Relaxed structures: PdAuAg2

Biaxial strain was applied to PdAuAg2 in the (001) plane. Positive strain is tensile. Indices refer to the conventional cell of the ordered crystal (Pmm2). On the hexagonal axes of the simpler crystal in which Pd and Au aren't told apart, (001) is of the type {10-10}. The atoms and the rest of the lattice relaxed, so that the only stress is the imposed one.

PdAuAg2 (Pmm2), -1% biaxial strain in the (001) plane, relaxed in PBEsol (VASP):
{"group": "Pmm2", "cell": {"a": 2.804, "b": 4.634, "c": 4.911}, "sites": [["Ag", "1a", 0, 0, 0.6652], ["Ag", "1c", 0.5, 0, 0.1716], ["Au", "1b", 0, 0.5, 0.9977], ["Pd", "1d", 0.5, 0.5, 0.4988]]}

PdAuAg2 (Pmm2), -2% biaxial strain in the (001) plane, relaxed in PBEsol (VASP):
{"group": "Pmm2", "cell": {"a": 2.775, "b": 4.587, "c": 4.968}, "sites": [["Ag", "1a", 0, 0, 0.6675], ["Ag", "1c", 0.5, 0, 0.1745], ["Au", "1b", 0, 0.5, 0.995], ["Pd", "1d", 0.5, 0.5, 0.4963]]}

PdAuAg2 (Pmm2), -3% biaxial strain in the (001) plane, relaxed in PBEsol (VASP):
{"group": "Pmm2", "cell": {"a": 2.747, "b": 4.541, "c": 5.031}, "sites": [["Ag", "1a", 0, 0, 0.6697], ["Ag", "1c", 0.5, 0, 0.1776], ["Au", "1b", 0, 0.5, 0.9923], ["Pd", "1d", 0.5, 0.5, 0.4937]]}

PdAuAg2 (Pmm2), -3% biaxial strain in the (001) plane, other dimensions held, relaxed in PBEsol (VASP):
{"group": "Pmm2", "cell": {"a": 2.747, "b": 4.541, "c": 4.861}, "sites": [["Ag", "1a", 0, 0, 0.6666], ["Ag", "1c", 0.5, 0, 0.1729], ["Au", "1b", 0, 0.5, 0.9964], ["Pd", "1d", 0.5, 0.5, 0.4974]]}
